Relaxed structures: LiTl3Ga3Bi

In LiTl3Ga3Bi, every Tl atom was replaced by In or Hg. Each began in the structure of LiTl3Ga3Bi, and the atoms and the lattice relaxed within its symmetry.

LiTl3Ga3Bi (P4mm), relaxed in PBEsol (VASP):
{"group": "P4mm", "cell": {"a": 4.874, "c": 7.91}, "sites": [["Bi", "1a", 0, 0, 0.5625], ["Ga", "1b", 0.5, 0.5, 0.9486], ["Ga", "2c", 0, 0.5, 0.7888], ["Li", "1a", 0, 0, 0.9675], ["Tl", "1b", 0.5, 0.5, 0.5206], ["Tl", "2c", 0, 0.5, 0.2116]]}

LiHg3Ga3Bi (P4mm), held on the lattice of LiTl3Ga3Bi, relaxed in PBEsol (VASP):
{"group": "P4mm", "cell": {"a": 4.874, "c": 7.911}, "sites": [["Bi", "1a", 0, 0, 0.5531], ["Ga", "1b", 0.5, 0.5, 0.9628], ["Ga", "2c", 0, 0.5, 0.7821], ["Hg", "1b", 0.5, 0.5, 0.4878], ["Hg", "2c", 0, 0.5, 0.2138], ["Li", "1a", 0, 0, 0.0044]]}
